Relaxed structures: CaRh2Si2

Films of CaRh2Si2 with (100) faces were cut to different thicknesses. Each has the bulk's composition, and bare surfaces. The in-plane lattice was held at the bulk's, and all atoms relaxed.

CaRh2Si2 (I4/mmm), relaxed in rVV10 (our DFT code):
{"group": "I4/mmm", "cell": {"a": 4.127, "c": 10.039}, "sites": [["Ca", "2a", 0, 0, 0], ["Rh", "4d", 0, 0.5, 0.25], ["Si", "4e", 0, 0, 0.3743]]}

The (100) surface of CaRh2Si2 (I4/mmm), 4.0 Å film, relaxed in r2SCAN (our DFT code):
10
Lattice="4.0744 0 0 0 10.004 0 0 0 15.0246" pbc="T T F"
Si 2.037 1.264 6.493
Si 2.037 8.74 6.493
Rh 0 2.355 6.597
Ca 2.037 5.002 6.567
Rh 0 7.649 6.597
Rh 2.037 2.647 8.427
Rh 2.037 7.357 8.427
Ca 0 0 8.458
Si 0 3.738 8.531
Si 0 6.266 8.531

The (100) surface of CaRh2Si2 (I4/mmm), 4.0 Å film, relaxed in PBEsol (VASP):
10
Lattice="4.0521 0 0 0 9.952 0 0 0 15.0246" pbc="T T F"
Si 2.026 1.253 6.482
Si 2.026 8.699 6.482
Rh 0 2.356 6.598
Ca 2.026 4.976 6.577
Rh 0 7.596 6.598
Ca 0 0 8.447
Rh 2.026 2.62 8.426
Rh 2.026 7.333 8.426
Si 0 3.723 8.543
Si 0 6.229 8.543

The (100) surface of CaRh2Si2 (I4/mmm), 4.0 Å film, relaxed in rVV10 (our DFT code):
10
Lattice="4.1272 0 0 0 10.0397 0 0 0 15.0246" pbc="T T F"
Si 2.064 1.274 6.431
Si 2.064 8.765 6.431
Rh 0 2.39 6.578
Ca 2.064 5.02 6.574
Rh 0 7.65 6.578
Rh 2.064 2.63 8.447
Rh 2.064 7.41 8.447
Ca 0 0 8.451
Si 0 3.745 8.593
Si 0 6.294 8.593

The (100) surface of CaRh2Si2 (I4/mmm), 6.1 Å film, relaxed in r2SCAN (our DFT code):
15
Lattice="4.0744 0 0 0 10.004 0 0 0 17.0492" pbc="T T F"
Ca 2.037 5.002 6.437
Si 2.037 1.283 6.451
Si 2.037 8.721 6.451
Rh 0 2.419 6.6
Rh 0 7.585 6.6
Ca 0 0 8.525
Rh 2.037 2.541 8.525
Si 0 3.746 8.525
Si 0 6.258 8.525
Rh 2.037 7.463 8.525
Rh 0 2.419 10.45
Rh 0 7.585 10.45
Si 2.037 1.283 10.598
Ca 2.037 5.002 10.613
Si 2.037 8.721 10.598

The (100) surface of CaRh2Si2 (I4/mmm), 6.1 Å film, relaxed in PBEsol (VASP):
15
Lattice="4.0521 0 0 0 9.952 0 0 0 17.0492" pbc="T T F"
Si 2.026 1.266 6.456
Ca 2.026 4.976 6.451
Si 2.026 8.686 6.456
Rh 0 2.414 6.603
Rh 0 7.538 6.603
Ca 0 0 8.525
Rh 2.026 2.523 8.525
Si 0 3.737 8.525
Si 0 6.215 8.525
Rh 2.026 7.429 8.525
Rh 0 2.414 10.447
Rh 0 7.538 10.447
Si 2.026 1.266 10.593
Ca 2.026 4.976 10.598
Si 2.026 8.686 10.593

The (100) surface of CaRh2Si2 (I4/mmm), 6.1 Å film, relaxed in rVV10 (our DFT code):
15
Lattice="4.1272 0 0 0 10.0397 0 0 0 17.0492" pbc="T T F"
Si 2.064 1.278 6.399
Ca 2.064 5.02 6.407
Si 2.064 8.762 6.399
Rh 0 2.438 6.562
Rh 0 7.602 6.562
Ca 0 0 8.525
Rh 2.064 2.548 8.525
Si 0 3.772 8.525
Si 0 6.268 8.525
Rh 2.064 7.492 8.525
Rh 0 2.438 10.487
Rh 0 7.602 10.487
Ca 2.064 5.02 10.643
Si 2.064 1.278 10.651
Si 2.064 8.762 10.651

The (100) surface of CaRh2Si2 (I4/mmm), 8.1 Å film, relaxed in r2SCAN (our DFT code):
20
Lattice="4.0744 0 0 0 10.004 0 0 0 19.0738" pbc="T T F"
Si 2.037 1.305 6.428
Ca 2.037 5.002 6.442
Si 2.037 8.699 6.428
Rh 0 2.433 6.606
Rh 0 7.571 6.606
Ca 0 0 8.414
Rh 2.037 2.534 8.533
Si 0 3.74 8.536
Si 0 6.264 8.536
Rh 2.037 7.47 8.533
Si 2.037 1.262 10.537
Rh 0 2.468 10.541
Rh 0 7.536 10.541
Si 2.037 8.742 10.537
Ca 2.037 5.002 10.66
Rh 2.037 2.569 12.468
Rh 2.037 7.435 12.468
Ca 0 0 12.631
Si 0 3.697 12.646
Si 0 6.307 12.646

The (100) surface of CaRh2Si2 (I4/mmm), 8.1 Å film, relaxed in PBEsol (VASP):
20
Lattice="4.0521 0 0 0 9.952 0 0 0 19.0738" pbc="T T F"
Si 2.026 1.28 6.443
Si 2.026 8.672 6.443
Ca 2.026 4.976 6.462
Rh 0 2.424 6.612
Rh 0 7.528 6.612
Ca 0 0 8.428
Rh 2.026 2.518 8.535
Si 0 3.731 8.542
Si 0 6.221 8.542
Rh 2.026 7.434 8.535
Si 2.026 1.245 10.531
Rh 0 2.458 10.539
Rh 0 7.494 10.539
Si 2.026 8.707 10.531
Ca 2.026 4.976 10.646
Rh 2.026 2.552 12.461
Rh 2.026 7.4 12.461
Ca 0 0 12.611
Si 0 3.696 12.631
Si 0 6.256 12.631

The (100) surface of CaRh2Si2 (I4/mmm), 8.1 Å film, relaxed in rVV10 (our DFT code):
20
Lattice="4.1272 0 0 0 10.0397 0 0 0 19.0738" pbc="T T F"
Si 2.064 1.302 6.359
Ca 2.064 5.02 6.395
Si 2.064 8.738 6.359
Rh 0 2.454 6.554
Rh 0 7.585 6.554
Ca 0 0 8.394
Rh 2.064 2.543 8.518
Si 0 3.77 8.526
Si 0 6.27 8.526
Rh 2.064 7.497 8.518
Si 2.064 1.25 10.548
Si 2.064 8.79 10.548
Rh 0 2.477 10.556
Rh 0 7.562 10.556
Ca 2.064 5.02 10.68
Rh 2.064 2.566 12.52
Rh 2.064 7.474 12.52
Ca 0 0 12.679
Si 0 3.718 12.714
Si 0 6.322 12.714
